Relaxed structures: LuAuSi

A uniaxial stress strained LuAuSi along [0001]. Positive strain is tensile. The atoms and the rest of the lattice relaxed, so that the only stress is the imposed one.

LuAuSi (P-6m2), relaxed in r2SCAN (VASP):
{"group": "P-6m2", "cell": {"a": 4.281, "c": 7.203}, "sites": [["Au", "2h", "1/3", "2/3", 0.2188], ["Lu", "1e", "2/3", "1/3", 0], ["Lu", "1f", "2/3", "1/3", 0.5], ["Si", "2g", 0, 0, 0.2866]]}

LuAuSi (P-6m2), relaxed in PBEsol (GPAW):
{"group": "P-6m2", "cell": {"a": 4.283, "c": 7.033}, "sites": [["Au", "2h", "1/3", "2/3", 0.2187], ["Lu", "1e", "2/3", "1/3", 0], ["Lu", "1f", "2/3", "1/3", 0.5], ["Si", "2g", 0, 0, 0.2878]]}

LuAuSi (P-6m2), relaxed in MS0 (VASP):
{"group": "P-6m2", "cell": {"a": 4.265, "c": 7.026}, "sites": [["Au", "2h", "1/3", "2/3", 0.2184], ["Lu", "1e", "2/3", "1/3", 0], ["Lu", "1f", "2/3", "1/3", 0.5], ["Si", "2g", 0, 0, 0.2887]]}

LuAuSi (P-6m2), +0.75% uniaxial strain along [0001], relaxed in r2SCAN (VASP):
{"group": "P-6m2", "cell": {"a": 4.274, "c": 7.259}, "sites": [["Au", "2h", "1/3", "2/3", 0.2193], ["Lu", "1e", "2/3", "1/3", 0], ["Lu", "1f", "2/3", "1/3", 0.5], ["Si", "2g", 0, 0, 0.2853]]}

LuAuSi (P-6m2), +0.75% uniaxial strain along [0001], relaxed in PBEsol (GPAW):
{"group": "P-6m2", "cell": {"a": 4.276, "c": 7.086}, "sites": [["Au", "2h", "1/3", "2/3", 0.2186], ["Lu", "1e", "2/3", "1/3", 0], ["Lu", "1f", "2/3", "1/3", 0.5], ["Si", "2g", 0, 0, 0.2875]]}

LuAuSi (P-6m2), +0.75% uniaxial strain along [0001], relaxed in MS0 (VASP):
{"group": "P-6m2", "cell": {"a": 4.259, "c": 7.078}, "sites": [["Au", "2h", "1/3", "2/3", 0.2185], ["Lu", "1e", "2/3", "1/3", 0], ["Lu", "1f", "2/3", "1/3", 0.5], ["Si", "2g", 0, 0, 0.2879]]}

LuAuSi (P-6m2), +1.5% uniaxial strain along [0001], relaxed in r2SCAN (VASP):
{"group": "P-6m2", "cell": {"a": 4.268, "c": 7.313}, "sites": [["Au", "2h", "1/3", "2/3", 0.2198], ["Lu", "1e", "2/3", "1/3", 0], ["Lu", "1f", "2/3", "1/3", 0.5], ["Si", "2g", 0, 0, 0.2841]]}

LuAuSi (P-6m2), +1.5% uniaxial strain along [0001], relaxed in PBEsol (GPAW):
{"group": "P-6m2", "cell": {"a": 4.27, "c": 7.139}, "sites": [["Au", "2h", "1/3", "2/3", 0.2186], ["Lu", "1e", "2/3", "1/3", 0], ["Lu", "1f", "2/3", "1/3", 0.5], ["Si", "2g", 0, 0, 0.2871]]}

LuAuSi (P-6m2), +1.5% uniaxial strain along [0001], relaxed in MS0 (VASP):
{"group": "P-6m2", "cell": {"a": 4.253, "c": 7.131}, "sites": [["Au", "2h", "1/3", "2/3", 0.2187], ["Lu", "1e", "2/3", "1/3", 0], ["Lu", "1f", "2/3", "1/3", 0.5], ["Si", "2g", 0, 0, 0.287]]}

LuAuSi (P-6m2), +2.25% uniaxial strain along [0001], relaxed in r2SCAN (VASP):
{"group": "P-6m2", "cell": {"a": 4.261, "c": 7.367}, "sites": [["Au", "2h", "1/3", "2/3", 0.2206], ["Lu", "1e", "2/3", "1/3", 0], ["Lu", "1f", "2/3", "1/3", 0.5], ["Si", "2g", 0, 0, 0.2827]]}

LuAuSi (P-6m2), +2.25% uniaxial strain along [0001], relaxed in PBEsol (GPAW):
{"group": "P-6m2", "cell": {"a": 4.264, "c": 7.192}, "sites": [["Au", "2h", "1/3", "2/3", 0.2187], ["Lu", "1e", "2/3", "1/3", 0], ["Lu", "1f", "2/3", "1/3", 0.5], ["Si", "2g", 0, 0, 0.2866]]}

LuAuSi (P-6m2), +2.25% uniaxial strain along [0001], relaxed in MS0 (VASP):
{"group": "P-6m2", "cell": {"a": 4.246, "c": 7.183}, "sites": [["Au", "2h", "1/3", "2/3", 0.219], ["Lu", "1e", "2/3", "1/3", 0], ["Lu", "1f", "2/3", "1/3", 0.5], ["Si", "2g", 0, 0, 0.2859]]}

LuAuSi (P-6m2), +2.25% uniaxial strain along [0001], other dimensions held, relaxed in r2SCAN (VASP):
{"group": "P-6m2", "cell": {"a": 4.281, "c": 7.367}, "sites": [["Au", "2h", "1/3", "2/3", 0.2199], ["Lu", "1e", "2/3", "1/3", 0], ["Lu", "1f", "2/3", "1/3", 0.5], ["Si", "2g", 0, 0, 0.2833]]}

LuAuSi (P-6m2), +2.25% uniaxial strain along [0001], other dimensions held, relaxed in PBEsol (GPAW):
{"group": "P-6m2", "cell": {"a": 4.283, "c": 7.192}, "sites": [["Au", "2h", "1/3", "2/3", 0.2184], ["Lu", "1e", "2/3", "1/3", 0], ["Lu", "1f", "2/3", "1/3", 0.5], ["Si", "2g", 0, 0, 0.2868]]}

LuAuSi (P-6m2), +2.25% uniaxial strain along [0001], other dimensions held, relaxed in MS0 (VASP):
{"group": "P-6m2", "cell": {"a": 4.265, "c": 7.183}, "sites": [["Au", "2h", "1/3", "2/3", 0.2185], ["Lu", "1e", "2/3", "1/3", 0], ["Lu", "1f", "2/3", "1/3", 0.5], ["Si", "2g", 0, 0, 0.2865]]}
